Relaxed structures: HfNi2Cu

In HfNi2Cu, one Hf atom in 8 was replaced by Sc or Zr. All runs used one cell of 32 atoms, in which the atoms and the lattice relaxed.

HfNi2Cu (I4/mmm), relaxed in r2SCAN+rVV10:
{"group": "I4/mmm", "cell": {"a": 3.771, "c": 7.251}, "sites": [["Cu", "2b", 0, 0, 0.5], ["Hf", "2a", 0, 0, 0], ["Ni", "4d", 0, 0.5, 0.25]]}

Sc substituting for Hf in HfNi2Cu (I4/mmm), 1 in 8, relaxed in r2SCAN:
{"group": "I4/mmm", "cell": {"a": 7.578, "c": 14.498}, "sites": [["Cu", "4d", 0, 0.5, 0.25], ["Cu", "4e", 0, 0, 0.249], ["Cu", "8h", 0.2493, 0.2493, 0], ["Hf", "2b", 0, 0, 0.5], ["Hf", "4c", 0, 0.5, 0], ["Hf", "8f", 0.25, 0.25, 0.25], ["Ni", "16n", 0, 0.2497, 0.375], ["Ni", "16n", 0, 0.2502, 0.1256], ["Sc", "2a", 0, 0, 0]]}

Sc substituting for Hf in HfNi2Cu (I4/mmm), 1 in 8, relaxed in PBEsol:
{"group": "I4/mmm", "cell": {"a": 7.525, "c": 14.512}, "sites": [["Cu", "4d", 0, 0.5, 0.25], ["Cu", "4e", 0, 0, 0.249], ["Cu", "8h", 0.2493, 0.2493, 0], ["Hf", "2b", 0, 0, 0.5], ["Hf", "4c", 0, 0.5, 0], ["Hf", "8f", 0.25, 0.25, 0.25], ["Ni", "16n", 0, 0.2497, 0.375], ["Ni", "16n", 0, 0.25, 0.1255], ["Sc", "2a", 0, 0, 0]]}

Sc substituting for Hf in HfNi2Cu (I4/mmm), 1 in 8, relaxed in r2SCAN+rVV10:
{"group": "I4/mmm", "cell": {"a": 7.547, "c": 14.453}, "sites": [["Cu", "4d", 0, 0.5, 0.25], ["Cu", "4e", 0, 0, 0.249], ["Cu", "8h", 0.2493, 0.2493, 0], ["Hf", "2b", 0, 0, 0.5], ["Hf", "4c", 0, 0.5, 0], ["Hf", "8f", 0.25, 0.25, 0.25], ["Ni", "16n", 0, 0.2497, 0.375], ["Ni", "16n", 0, 0.2501, 0.1255], ["Sc", "2a", 0, 0, 0]]}

Zr substituting for Hf in HfNi2Cu (I4/mmm), 1 in 8, relaxed in r2SCAN:
{"group": "I4/mmm", "cell": {"a": 7.579, "c": 14.555}, "sites": [["Cu", "4d", 0, 0.5, 0.25], ["Cu", "4e", 0, 0, 0.2497], ["Cu", "8h", 0.2492, 0.2492, 0.5], ["Hf", "2b", 0, 0, 0.5], ["Hf", "4c", 0, 0.5, 0], ["Hf", "8f", 0.25, 0.25, 0.25], ["Ni", "16n", 0, 0.2499, 0.3749], ["Ni", "16n", 0, 0.2513, 0.1253], ["Zr", "2a", 0, 0, 0]]}

Zr substituting for Hf in HfNi2Cu (I4/mmm), 1 in 8, relaxed in PBEsol:
{"group": "I4/mmm", "cell": {"a": 7.535, "c": 14.536}, "sites": [["Cu", "4d", 0, 0.5, 0.25], ["Cu", "4e", 0, 0, 0.2497], ["Cu", "8h", 0.2493, 0.2493, 0.5], ["Hf", "2b", 0, 0, 0.5], ["Hf", "4c", 0, 0.5, 0], ["Hf", "8f", 0.25, 0.25, 0.25], ["Ni", "16n", 0, 0.2499, 0.3749], ["Ni", "16n", 0, 0.251, 0.1253], ["Zr", "2a", 0, 0, 0]]}

Zr substituting for Hf in HfNi2Cu (I4/mmm), 1 in 8, relaxed in r2SCAN+rVV10:
{"group": "I4/mmm", "cell": {"a": 7.549, "c": 14.508}, "sites": [["Cu", "4d", 0, 0.5, 0.25], ["Cu", "4e", 0, 0, 0.2497], ["Cu", "8h", 0.2492, 0.2492, 0.5], ["Hf", "2b", 0, 0, 0.5], ["Hf", "4c", 0, 0.5, 0], ["Hf", "8f", 0.25, 0.25, 0.25], ["Ni", "16n", 0, 0.2499, 0.3749], ["Ni", "16n", 0, 0.2513, 0.1253], ["Zr", "2a", 0, 0, 0]]}
